Crystal record: Mn3Ni3Ge2 (R-3m)

This crystal was derived from Mn3Fe3Ge2 (R-3m; itself made from Mn3Sn by substitution) by replacing Fe by Ni.

How was it computed?
Structure relaxed by PBE in the program GPAW. Also run on that structure: r2SCAN+rVV10 (VASP). Relaxed separately: the machine-learned potential SevenNet-l3i5 and PBEsol (VASP).

Computing times, on virtual CPUs of a shared server
Method | k-points | One run
PBE (GPAW) | 11×11×11 | 16 min on 8 CPUs
PBEsol (VASP) | 11×11×11 | not given
r2SCAN+rVV10 (VASP) | 11×11×11 | not given
SevenNet-l3i5 | n/a | under 1 s on 1 CPU
One run is the wall time to compute the 8-atom cell from scratch, at fixed geometry with those k-points, plus any analysis of its bands, orbitals and charges, which differs between methods.

The density of states is a broadened average over interpolated bands, and can be 20% or more from the value at the Fermi level itself. The formation energy's elemental references include antiferromagnetic fcc Mn. The spins were started parallel, and another order may lie lower.

Where are the atoms?
The crystal is trigonal (R-3m). Its primitive cell in POSCAR format:
Mn3Ni3Ge2
1.0
-4.0568 0 0
2.0284 -3.5133 0
2.0284 1.1711 6.6479
Mn Ni Ge
3 3 2
Direct
0.7433 0.3716 0.1149
0.2567 0.6284 0.8851
0 0 0
0.7549 0.8774 0.6323
0.2451 0.1226 0.3677
0 0.5 0.5
0.4937 0.2468 0.7405
0.5063 0.7532 0.2595

What does the calculation predict?
Property | Method and value
Formation energy (eV/atom) | PBE gives −0.094, SevenNet-l3i5 gives −0.175, PBEsol gives −0.147
Spin moment per atom (μB) | PBE gives 0.74, r2SCAN+rVV10 gives 0.99, PBEsol gives 0.66
Volume per atom (Å³) | PBE gives 11.84, SevenNet-l3i5 gives 11.47, PBEsol gives 11.31
Bulk modulus (GPa) | SevenNet-l3i5 gives 156
Density of states at E_F (states/eV per atom) | PBE gives 0.92, r2SCAN+rVV10 gives 0.58, PBEsol gives 1.03

It has no band gap in PBE, and the states at the Fermi level are mainly Mn d and Ni d.

What is known of its stability?
At 0 K, SevenNet-l3i5 finds no imaginary vibration in a supercell of 32 atoms.